CsBe4P2As (P4/mmm)

This crystal was built from CsMg4P2As (P4/mmm) by replacing Mg by Be.

Method
r2SCAN: meta-GGA DFT (VASP), gave the structure
HSE06: hybrid DFT (VASP), at the r2SCAN geometry

Computing times, on virtual CPUs of a shared Intel Xeon server
Method | k-points | One run
r2SCAN (VASP) | 6×6×3 | 1.8 min on 1 CPU
LAK (VASP) | 6×6×3 | 85 s on 1 CPU
mTASK (VASP) | 6×6×3 | 2 min on 1 CPU
HSE06 (VASP) | 4×4×2 | 3.3 min on 1 CPU
B3LYP (VASP) | 4×4×2 | 3.1 min on 1 CPU
One run is the wall time to compute the 8-atom cell from scratch, at fixed geometry with those k-points, plus any analysis of its bands, orbitals and charges, which differs between methods.

The formation energy's elemental references include orthorhombic P. For the thermal conductivity, force constants were fitted to randomly displaced supercells, with k-meshes of their own, for the phonons' Boltzmann equation with three-phonon, four-phonon and isotope scattering. The crystal is perfect, ordered and at its 0 K volume, and conduction and scattering by electrons are left out. With r2SCAN or PBEsol, half of about 90 measured crystals came within a fifth and nine in ten within a factor of 2, not counting the softest and most anharmonic, for which no value is given. Where no program gave Born charges under r2SCAN, PBEsol's were used, which in eleven tests changed a value by up to 4%. A random alloy can conduct several times less than an ordered one, and tens of times less if its masses differ widely. A learned potential lacks long-range dipole forces, and is typically 10 to 25% from DFT.

Properties
Band gap (eV): r2SCAN gives 0.78, HSE06 gives 1.05
Formation energy (eV/atom): r2SCAN gives −0.409
Volume per atom (Å³): r2SCAN gives 17.79
Mean lattice thermal conductivity at 300 K (W/(m K)): r2SCAN gives 8.47

In r2SCAN the gap is indirect; the valence edge is mainly P p and As p; the conduction edge is mainly Be p and As s. The hybrid B3LYP in the program VASP disagrees on the band gap, giving 1.74 eV. PBEsol+D3(BJ) in the program GPAW disagrees on the band gap, giving 0.19 eV.

Stability
At 0 K, r2SCAN finds no imaginary vibration at the zone centre.

Structure
data_CsBe4P2As
_symmetry_space_group_name_H-M 'P4/mmm'
_symmetry_Int_Tables_number 123
_cell_length_a 3.73
_cell_length_b 3.73
_cell_length_c 10.23
_cell_angle_alpha 90
_cell_angle_beta 90
_cell_angle_gamma 90
loop_
_atom_site_label
_atom_site_fract_x
_atom_site_fract_y
_atom_site_fract_z
Be1 0 0.5 0.355
P1 0.5 0.5 0.2459
As1 0 0 0.5
Cs1 0 0 0